Relaxed structures: HfPdCu

In HfPdCu, one Pd atom in 8 was replaced by Co, Ni or Ag. All runs used one cell of 24 atoms, in which the atoms and the lattice relaxed.

HfPdCu (P4/nmm), relaxed in GAM (VASP):
{"group": "P4/nmm", "origin": 2, "cell": {"a": 3.401, "c": 8.652}, "sites": [["Cu", "2c", 0.25, 0.25, 0.926], ["Hf", "2c", 0.25, 0.25, 0.2477], ["Pd", "2c", 0.25, 0.25, 0.5926]]}

HfPdCu (P4/nmm), relaxed in r2SCAN+rVV10 (our DFT code):
{"group": "P4/nmm", "origin": 2, "cell": {"a": 3.375, "c": 8.312}, "sites": [["Cu", "2c", 0.25, 0.25, 0.927], ["Hf", "2c", 0.25, 0.25, 0.2475], ["Pd", "2c", 0.25, 0.25, 0.5962]]}

HfPdCu (P4/nmm), relaxed in HSE06 (our DFT code):
{"group": "P4/nmm", "origin": 2, "cell": {"a": 3.409, "c": 8.366}, "sites": [["Cu", "2c", 0.25, 0.25, 0.9268], ["Hf", "2c", 0.25, 0.25, 0.2507], ["Pd", "2c", 0.25, 0.25, 0.5969]]}

Co substituting for Pd in HfPdCu (P4/nmm), 1 in 8, relaxed in r2SCAN (our DFT code):
{"group": "I4mm", "cell": {"a": 6.741, "c": 16.678}, "sites": [["Co", "2a", 0, 0, 0.3088], ["Cu", "2a", 0, 0, 0.4656], ["Cu", "2a", 0, 0, 0.9619], ["Cu", "4b", 0, 0.5, 0.4631], ["Cu", "8c", 0.2476, 0.2476, 0.5362], ["Hf", "2a", 0, 0, 0.1226], ["Hf", "2a", 0, 0, 0.6268], ["Hf", "4b", 0, 0.5, 0.1231], ["Hf", "8c", 0.2435, 0.2435, 0.3744], ["Pd", "2a", 0, 0, 0.7969], ["Pd", "4b", 0, 0.5, 0.2966], ["Pd", "8c", 0.2429, 0.2429, 0.2022]]}

Co substituting for Pd in HfPdCu (P4/nmm), 1 in 8, relaxed in PBEsol (our DFT code):
{"group": "I4mm", "cell": {"a": 6.707, "c": 16.555}, "sites": [["Co", "2a", 0, 0, 0.3082], ["Cu", "2a", 0, 0, 0.4655], ["Cu", "2a", 0, 0, 0.9617], ["Cu", "4b", 0, 0.5, 0.4629], ["Cu", "8c", 0.2478, 0.2478, 0.5364], ["Hf", "2a", 0, 0, 0.1228], ["Hf", "2a", 0, 0, 0.6269], ["Hf", "4b", 0, 0.5, 0.1232], ["Hf", "8c", 0.2436, 0.2436, 0.3743], ["Pd", "2a", 0, 0, 0.7966], ["Pd", "4b", 0, 0.5, 0.2963], ["Pd", "8c", 0.2431, 0.2431, 0.2027]]}

Co substituting for Pd in HfPdCu (P4/nmm), 1 in 8, relaxed in GAM (VASP):
{"group": "I4mm", "cell": {"a": 6.766, "c": 17.271}, "sites": [["Co", "2a", 0, 0, 0.3055], ["Cu", "2a", 0, 0, 0.4644], ["Cu", "2a", 0, 0, 0.9613], ["Cu", "4b", 0, 0.5, 0.4627], ["Cu", "8c", 0.248, 0.248, 0.5368], ["Hf", "2a", 0, 0, 0.1224], ["Hf", "2a", 0, 0, 0.6265], ["Hf", "4b", 0, 0.5, 0.1234], ["Hf", "8c", 0.244, 0.244, 0.3743], ["Pd", "2a", 0, 0, 0.7946], ["Pd", "4b", 0, 0.5, 0.295], ["Pd", "8c", 0.2424, 0.2424, 0.2047]]}

Co substituting for Pd in HfPdCu (P4/nmm), 1 in 8, relaxed in r2SCAN+rVV10 (our DFT code):
{"group": "I4mm", "cell": {"a": 6.712, "c": 16.619}, "sites": [["Co", "2a", 0, 0, 0.3084], ["Cu", "2a", 0, 0, 0.4656], ["Cu", "2a", 0, 0, 0.9619], ["Cu", "4b", 0, 0.5, 0.4631], ["Cu", "8c", 0.2476, 0.2476, 0.5362], ["Hf", "2a", 0, 0, 0.1225], ["Hf", "2a", 0, 0, 0.6267], ["Hf", "4b", 0, 0.5, 0.123], ["Hf", "8c", 0.2436, 0.2436, 0.3745], ["Pd", "2a", 0, 0, 0.7966], ["Pd", "4b", 0, 0.5, 0.2964], ["Pd", "8c", 0.2429, 0.2429, 0.2025]]}

Co substituting for Pd in HfPdCu (P4/nmm), 1 in 8, relaxed in HSE06 (our DFT code):
{"group": "I4mm", "cell": {"a": 6.773, "c": 16.742}, "sites": [["Co", "2a", 0, 0, 0.3094], ["Cu", "2a", 0, 0, 0.4659], ["Cu", "2a", 0, 0, 0.9619], ["Cu", "4b", 0, 0.5, 0.4629], ["Cu", "8c", 0.2482, 0.2482, 0.5363], ["Hf", "2a", 0, 0, 0.1243], ["Hf", "2a", 0, 0, 0.628], ["Hf", "4b", 0, 0.5, 0.1242], ["Hf", "8c", 0.2426, 0.2426, 0.3731], ["Pd", "2a", 0, 0, 0.7974], ["Pd", "4b", 0, 0.5, 0.2965], ["Pd", "8c", 0.2435, 0.2435, 0.202]]}

Ni substituting for Pd in HfPdCu (P4/nmm), 1 in 8, relaxed in r2SCAN (our DFT code):
{"group": "I4mm", "cell": {"a": 6.753, "c": 16.628}, "sites": [["Cu", "2a", 0, 0, 0.4632], ["Cu", "2a", 0, 0, 0.9621], ["Cu", "4b", 0, 0.5, 0.4632], ["Cu", "8c", 0.2475, 0.2475, 0.5364], ["Hf", "2a", 0, 0, 0.123], ["Hf", "2a", 0, 0, 0.6259], ["Hf", "4b", 0, 0.5, 0.1237], ["Hf", "8c", 0.2462, 0.2462, 0.3748], ["Ni", "2a", 0, 0, 0.3028], ["Pd", "2a", 0, 0, 0.7971], ["Pd", "4b", 0, 0.5, 0.2976], ["Pd", "8c", 0.2431, 0.2431, 0.203]]}

Ni substituting for Pd in HfPdCu (P4/nmm), 1 in 8, relaxed in PBEsol (our DFT code):
{"group": "I4mm", "cell": {"a": 6.717, "c": 16.513}, "sites": [["Cu", "2a", 0, 0, 0.4631], ["Cu", "2a", 0, 0, 0.9619], ["Cu", "4b", 0, 0.5, 0.463], ["Cu", "8c", 0.2478, 0.2478, 0.5365], ["Hf", "2a", 0, 0, 0.123], ["Hf", "2a", 0, 0, 0.626], ["Hf", "4b", 0, 0.5, 0.1238], ["Hf", "8c", 0.2463, 0.2463, 0.3748], ["Ni", "2a", 0, 0, 0.3021], ["Pd", "2a", 0, 0, 0.7968], ["Pd", "4b", 0, 0.5, 0.2972], ["Pd", "8c", 0.2433, 0.2433, 0.2034]]}

Ni substituting for Pd in HfPdCu (P4/nmm), 1 in 8, relaxed in GAM (VASP):
{"group": "I4mm", "cell": {"a": 6.776, "c": 17.24}, "sites": [["Cu", "2a", 0, 0, 0.4631], ["Cu", "2a", 0, 0, 0.9615], ["Cu", "4b", 0, 0.5, 0.4627], ["Cu", "8c", 0.2485, 0.2485, 0.5368], ["Hf", "2a", 0, 0, 0.1229], ["Hf", "2a", 0, 0, 0.6259], ["Hf", "4b", 0, 0.5, 0.1239], ["Hf", "8c", 0.2463, 0.2463, 0.3748], ["Ni", "2a", 0, 0, 0.2998], ["Pd", "2a", 0, 0, 0.795], ["Pd", "4b", 0, 0.5, 0.2957], ["Pd", "8c", 0.2432, 0.2432, 0.2052]]}

Ni substituting for Pd in HfPdCu (P4/nmm), 1 in 8, relaxed in r2SCAN+rVV10 (our DFT code):
{"group": "I4mm", "cell": {"a": 6.723, "c": 16.573}, "sites": [["Cu", "2a", 0, 0, 0.4633], ["Cu", "2a", 0, 0, 0.9621], ["Cu", "4b", 0, 0.5, 0.4632], ["Cu", "8c", 0.2476, 0.2476, 0.5363], ["Hf", "2a", 0, 0, 0.1228], ["Hf", "2a", 0, 0, 0.6258], ["Hf", "4b", 0, 0.5, 0.1236], ["Hf", "8c", 0.2462, 0.2462, 0.375], ["Ni", "2a", 0, 0, 0.3024], ["Pd", "2a", 0, 0, 0.7968], ["Pd", "4b", 0, 0.5, 0.2974], ["Pd", "8c", 0.2431, 0.2431, 0.2033]]}

Ni substituting for Pd in HfPdCu (P4/nmm), 1 in 8, relaxed in HSE06 (our DFT code):
{"group": "I4mm", "cell": {"a": 6.791, "c": 16.674}, "sites": [["Cu", "2a", 0, 0, 0.4631], ["Cu", "2a", 0, 0, 0.9623], ["Cu", "4b", 0, 0.5, 0.4631], ["Cu", "8c", 0.2483, 0.2483, 0.5364], ["Hf", "2a", 0, 0, 0.125], ["Hf", "2a", 0, 0, 0.6271], ["Hf", "4b", 0, 0.5, 0.1251], ["Hf", "8c", 0.2461, 0.2461, 0.3734], ["Ni", "2a", 0, 0, 0.3028], ["Pd", "2a", 0, 0, 0.7975], ["Pd", "4b", 0, 0.5, 0.2977], ["Pd", "8c", 0.2439, 0.2439, 0.2028]]}

Ag substituting for Pd in HfPdCu (P4/nmm), 1 in 8, relaxed in r2SCAN (our DFT code):
{"group": "I4mm", "cell": {"a": 6.79, "c": 16.722}, "sites": [["Ag", "2a", 0, 0, 0.2916], ["Cu", "2a", 0, 0, 0.4618], ["Cu", "2a", 0, 0, 0.963], ["Cu", "4b", 0, 0.5, 0.4644], ["Cu", "8c", 0.2488, 0.2488, 0.5368], ["Hf", "2a", 0, 0, 0.1204], ["Hf", "2a", 0, 0, 0.6237], ["Hf", "4b", 0, 0.5, 0.125], ["Hf", "8c", 0.2467, 0.2467, 0.8773], ["Pd", "2a", 0, 0, 0.7979], ["Pd", "4b", 0, 0.5, 0.2997], ["Pd", "8c", 0.2492, 0.2492, 0.2018]]}

Ag substituting for Pd in HfPdCu (P4/nmm), 1 in 8, relaxed in PBEsol (our DFT code):
{"group": "I4mm", "cell": {"a": 6.755, "c": 16.589}, "sites": [["Ag", "2a", 0, 0, 0.2918], ["Cu", "2a", 0, 0, 0.4618], ["Cu", "2a", 0, 0, 0.9629], ["Cu", "4b", 0, 0.5, 0.4641], ["Cu", "8c", 0.249, 0.249, 0.5369], ["Hf", "2a", 0, 0, 0.1206], ["Hf", "2a", 0, 0, 0.6237], ["Hf", "4b", 0, 0.5, 0.1249], ["Hf", "8c", 0.2467, 0.2467, 0.8772], ["Pd", "2a", 0, 0, 0.7974], ["Pd", "4b", 0, 0.5, 0.2992], ["Pd", "8c", 0.2493, 0.2493, 0.2022]]}

Ag substituting for Pd in HfPdCu (P4/nmm), 1 in 8, relaxed in GAM (VASP):
{"group": "I4mm", "cell": {"a": 6.811, "c": 17.373}, "sites": [["Ag", "2a", 0, 0, 0.2903], ["Cu", "2a", 0, 0, 0.4624], ["Cu", "2a", 0, 0, 0.9632], ["Cu", "4b", 0, 0.5, 0.4638], ["Cu", "8c", 0.2491, 0.2491, 0.5372], ["Hf", "2a", 0, 0, 0.1208], ["Hf", "2a", 0, 0, 0.6235], ["Hf", "4b", 0, 0.5, 0.1245], ["Hf", "8c", 0.2468, 0.2468, 0.8775], ["Pd", "2a", 0, 0, 0.796], ["Pd", "4b", 0, 0.5, 0.2972], ["Pd", "8c", 0.2498, 0.2498, 0.2036]]}

Ag substituting for Pd in HfPdCu (P4/nmm), 1 in 8, relaxed in r2SCAN+rVV10 (our DFT code):
{"group": "I4mm", "cell": {"a": 6.76, "c": 16.664}, "sites": [["Ag", "2a", 0, 0, 0.2916], ["Cu", "2a", 0, 0, 0.4619], ["Cu", "2a", 0, 0, 0.963], ["Cu", "4b", 0, 0.5, 0.4644], ["Cu", "8c", 0.2488, 0.2488, 0.5367], ["Hf", "2a", 0, 0, 0.1203], ["Hf", "2a", 0, 0, 0.6235], ["Hf", "4b", 0, 0.5, 0.1248], ["Hf", "8c", 0.2468, 0.2468, 0.8774], ["Pd", "2a", 0, 0, 0.7976], ["Pd", "4b", 0, 0.5, 0.2994], ["Pd", "8c", 0.2492, 0.2492, 0.202]]}

Ag substituting for Pd in HfPdCu (P4/nmm), 1 in 8, relaxed in HSE06 (our DFT code):
{"group": "I4mm", "cell": {"a": 6.832, "c": 16.761}, "sites": [["Ag", "2a", 0, 0, 0.2915], ["Cu", "2a", 0, 0, 0.4617], ["Cu", "2a", 0, 0, 0.9629], ["Cu", "4b", 0, 0.5, 0.4643], ["Cu", "8c", 0.2489, 0.2489, 0.5368], ["Hf", "2a", 0, 0, 0.1215], ["Hf", "2a", 0, 0, 0.6255], ["Hf", "4b", 0, 0.5, 0.1268], ["Hf", "8c", 0.2463, 0.2463, 0.8757], ["Pd", "2a", 0, 0, 0.798], ["Pd", "4b", 0, 0.5, 0.2998], ["Pd", "8c", 0.2493, 0.2493, 0.2017]]}
